Trigonal Ti3VWN5 from first principles

This crystal was modelled from Ti3VCrN5 (R3m; itself made from TiN by substitution) by replacing Cr by W.

How was it computed?
The geometry is from PBEsol (our DFT code, 420 eV cutoff) under symmetry constraints. Values from the hybrid HSE06 (our DFT code) and the machine-learned potential MACE-MPA-0 follow a separate relaxation.

Computing times, on virtual CPUs of a shared AMD EPYC server
Method | k-points | One run
PBEsol (our DFT code) | 12×12×12 | 2 min on 1 CPU
TM (VASP) | 12×12×12 | not given
r2SCAN (VASP) | 12×12×12 | not given
HSE06 (our DFT code) | 11×11×11 | 72 s on 16 CPUs
HSEsol (our DFT code) | 11×11×11 | 70 s on 16 CPUs
MACE-MPA-0 | n/a | under 1 s on 1 CPU
One run is the wall time to compute the 10-atom cell from scratch, at fixed geometry with those k-points, plus any analysis of its bands, orbitals and charges, which differs between methods.

A machine-learned potential finds that this structure, once disturbed, distorts and gains at least 25 meV per atom. HSE06 tends to make a metal's bands too wide and its moments too large, so a GGA is often nearer to measurement. The density of states is a broadened average over interpolated bands, and can be 20% or more from the value at the Fermi level itself.

Where are the atoms?
data_Ti3VWN5
_symmetry_space_group_name_H-M 'R3m'
_symmetry_Int_Tables_number 160
_cell_length_a 2.944
_cell_length_b 2.944
_cell_length_c 36.928
_cell_angle_alpha 90
_cell_angle_beta 90
_cell_angle_gamma 120
loop_
_atom_site_label
_atom_site_fract_x
_atom_site_fract_y
_atom_site_fract_z
N1 0 0 0.3019
N2 0 0 0.9022
N3 0 0 0.4965
N4 0 0 0.0979
N5 0 0 0.7014
Ti1 0 0 0.0012
Ti2 0 0 0.6032
Ti3 0 0 0.7956
V1 0 0 0.4006
W1 0 0 0.1994

What is known of its stability?
At 0 K, MACE-MPA-0 finds it unstable, with imaginary vibration in a supercell of 40 atoms (down to 116i cm⁻¹).

What does the calculation predict?
Formation energy (eV/atom): PBEsol gives −1.413, HSE06 gives −1.279, MACE-MPA-0 gives −1.281
Volume per atom (Å³): PBEsol gives 9.24, HSE06 gives 9.24, MACE-MPA-0 gives 9.47
Bulk modulus (GPa): MACE-MPA-0 gives 257
Density of states at E_F (states/eV per atom): PBEsol gives 0.49, HSE06 gives 0.35

It has no band gap in PBEsol, and the states at the Fermi level are mainly Ti d and V d. It has none in HSE06 or HSEsol either. PBEsol+DMFT in the program w2dynamics has no result, as it moved more charge than its fixed density allows.